Computed properties of CsAuCaTe2 (Cmme)

CsAuCaTe2 was built from CsAuZnTe2 (Cmme) by replacing Zn by Hg, then replacing Hg by Ca.

How was it computed?
Structure relaxed by HSE06 in our DFT code. Relaxed separately: r2SCAN (our DFT code) and the machine-learned potential MACE-MPA-0.

Computing times, on virtual CPUs of a shared AMD EPYC server
Method | k-points | One run
HSE06 (our DFT code) | 3×3×3 | 67 s on 2 CPUs
r2SCAN (our DFT code) | 4×4×4 | 92 s on 1 CPU
r2SCAN+rVV10 (our DFT code) | 4×4×4 | 58 s on 1 CPU
LMBJ (VASP) | 4×4×4 | not given
r2SCANh (VASP) | 2×2×2 | not given
MACE-MPA-0 | n/a | under 1 s on 1 CPU
One run is the wall time to compute the 10-atom cell from scratch, at fixed geometry with those k-points, plus any analysis of its bands, orbitals and charges, which differs between methods. Semilocal runs correct the energies, forces and stresses of HSE06 (our DFT code) for a coarse k-mesh, and a single run's time leaves them out.

The cell's proportions changed by 41% as it relaxed. A machine-learned potential finds that this structure, once disturbed, distorts and gains at least 12 meV per atom. Spin-orbit coupling is left out of the properties listed below, though the crystal holds Te. The HSE06 k-mesh is coarse, which can put its gap about 0.05 eV off.

Where are the atoms?
data_CsAuCaTe2
_symmetry_space_group_name_H-M 'Cmme'
_symmetry_Int_Tables_number 67
_cell_length_a 7.899
_cell_length_b 17.011
_cell_length_c 6.157
_cell_angle_alpha 90
_cell_angle_beta 90
_cell_angle_gamma 90
loop_
_atom_site_label
_atom_site_fract_x
_atom_site_fract_y
_atom_site_fract_z
Ca1 0.25 0 0
Te1 0 0.6154 0.2234
Cs1 0 0.25 0.2749
Au1 0 0 0.5

Cs has 4 Te at 3.83 to 3.85 Å; Ca has 4 Te at 3.11 Å.

What is known of its stability?
At 0 K, HSE06 finds a vibration that is very soft or unstable.

What does the calculation predict?
Property | HSE06 | r2SCAN | MACE-MPA-0
Band gap (eV) | 2.64 | 2.08 | n/a
Formation energy (eV/atom) | −1.140 | −1.180 | −1.038
Volume per atom (Å³) | 41.37 | 40.28 | 41.44
Harmonic-mean electron mass (m_e) | n/a | 0.620 | n/a
Harmonic-mean hole mass (m_e) | n/a | 0.99 | n/a
Highest TO phonon at Γ (cm⁻¹) | 227 | 233 | 209

In HSE06 the gap is indirect.